Computed properties of Pt2PdTeSe5 (Cm)

Pt2PdTeSe5 was derived from Pt2PdTe6 (P-31m) by replacing 83.3% of the Te by Se in an ordered pattern.

How was it computed?
Structure relaxed by r2SCAN+D3(BJ) in our DFT code. Relaxed separately: the hybrid HSE06+D3(BJ) (our DFT code) and rVV10 (our DFT code).

Computing times, on virtual CPUs of a shared AMD EPYC server
Method | k-points | One run
r2SCAN+D3(BJ) (our DFT code) | 5×5×6 | 2 min on 1 CPU
r2SCAN+D3(BJ) (VASP) | 5×5×6 | not given
rVV10 (our DFT code) | 5×5×6 | 1.7 min on 1 CPU
HSE06+D3(BJ) (our DFT code) | 5×5×6 | 1.7 min on 6 CPUs
One run is the wall time to compute the 9-atom cell from scratch, at fixed geometry with those k-points, plus any analysis of its bands, orbitals and charges, which differs between methods.

HSE06+D3(BJ) (our DFT code): In tests on layered crystals, this functional made a layer's own lattice about 1% too small, and put the layers about 3% too close. HSE06+D3(BJ) tends to make a metal's bands too wide and its moments too large, so a GGA is often nearer to measurement. The density of states is a broadened average over interpolated bands, and can be 20% or more from the value at the Fermi level itself.

Where are the atoms?
The crystal is monoclinic (Cm). Its primitive cell in fractional coordinates:
a, b, c = 6.577, 6.577, 5.053 Å; α, β, γ = 89.7°, 89.7°, 119.86°
Pd 0.9969 0.9969 0.005
Se 0.3343 0.004 0.2543
Se 0.6676 0.002 0.7531
Se 0.004 0.3343 0.2543
Se 0.002 0.6676 0.7531
Se 0.6534 0.6534 0.2597
Te 0.3383 0.3383 0.7161
Pt 0.3333 0.6703 0.0022
Pt 0.6703 0.3333 0.0022

What does the calculation predict?
Property | r2SCAN+D3(BJ) | HSE06+D3(BJ) | rVV10
Formation energy (eV/atom) | −0.394 | −0.429 | −0.319
Volume per atom (Å³) | 21.06 | 19.67 | 22.36
Density of states within 0.4 eV of E_F (states/eV per atom) | 0.29 | 0.21 | 0.35

It has no band gap in r2SCAN+D3(BJ). It has none in HSE06+D3(BJ) either.

What is known of its stability?
Its r2SCAN+D3(BJ) energy of mixing from Pt2PdTe6 and Pt2PdSe6 in the P-31m structure is +7 meV/atom.